Relaxed structures: BaPS3

In BaPS3, every S atom was replaced by O, Se or Te. Each began in the structure of BaPS3, and the atoms and the lattice relaxed within its symmetry.

BaPSe3 (P21/c), relaxed in PBEsol (VASP):
{"group": "P2_1/c", "cell": {"a": 6.963, "b": 7.822, "c": 12.275, "beta": 123.72}, "sites": [["Ba", "4e", 0.2916, 0.0925, 0.7508], ["P", "4e", 0.3939, 0.612, 0.9392], ["Se", "4e", 0.1713, 0.5149, 0.7387], ["Se", "4e", 0.2129, 0.7087, 0.0276], ["Se", "4e", 0.3503, 0.2009, 0.0361]]}

BaPSe3 (P21/c), held on the lattice of BaPS3, relaxed in PBEsol (VASP):
{"group": "P2_1/c", "cell": {"a": 6.652, "b": 7.606, "c": 11.791, "beta": 123.21}, "sites": [["Ba", "4e", 0.2928, 0.0836, 0.7514], ["P", "4e", 0.3939, 0.6141, 0.938], ["Se", "4e", 0.1706, 0.5086, 0.7329], ["Se", "4e", 0.2031, 0.7177, 0.0271], ["Se", "4e", 0.3333, 0.1984, 0.0312]]}
